Relaxed structures: MnPdNi6

The amount of Zn in MnPdNi6 was varied, by putting it in place of one Ni atom (next to 4 Mn and 8 Ni) in cells of 32, 16 and 8 atoms. In each cell the atoms and the lattice relaxed.

Zn substituting for Ni (next to 4 Mn and 8 Ni) in MnPdNi6 (P4/mmm), 4.17% Zn, spin-polarized, relaxed in PBEsol (Quantum ESPRESSO):
{"group": "I4/mmm", "cell": {"a": 7.126, "c": 14.172}, "sites": [["Mn", "8h", 0.246, 0.246, 0], ["Ni", "2a", 0, 0, 0], ["Ni", "4c", 0, 0.5, 0], ["Ni", "4d", 0, 0.5, 0.25], ["Ni", "4e", 0, 0, 0.2508], ["Ni", "16n", 0, 0.2498, 0.1217], ["Ni", "16n", 0, 0.2525, 0.3784], ["Pd", "8f", 0.25, 0.25, 0.25], ["Zn", "2b", 0, 0, 0.5]]}

Zn substituting for Ni (next to 4 Mn and 8 Ni) in MnPdNi6 (P4/mmm), 8.33% Zn, spin-polarized, relaxed in PBEsol (Quantum ESPRESSO):
{"group": "I4/mmm", "cell": {"a": 5.055, "c": 14.149}, "sites": [["Mn", "4c", 0, 0.5, 0], ["Ni", "2a", 0, 0, 0], ["Ni", "4e", 0, 0, 0.252], ["Ni", "16m", 0.2482, 0.2482, 0.1218], ["Pd", "4d", 0, 0.5, 0.25], ["Zn", "2b", 0, 0, 0.5]]}

Zn substituting for Ni (next to 4 Mn and 8 Ni) in MnPdNi6 (P4/mmm), 16.7% Zn, spin-polarized, relaxed in PBEsol (Quantum ESPRESSO):
8
Lattice="-3.6126 0 0 0 -3.6126 0 0 0 7.013" pbc="T T T"
Ni -1.806 -1.806 0
Pd 0 0 0
Ni 0 -1.806 1.789
Ni -1.806 0 1.789
Zn -1.806 -1.806 3.507
Mn 0 0 3.507
Ni 0 -1.806 5.224
Ni -1.806 0 5.224
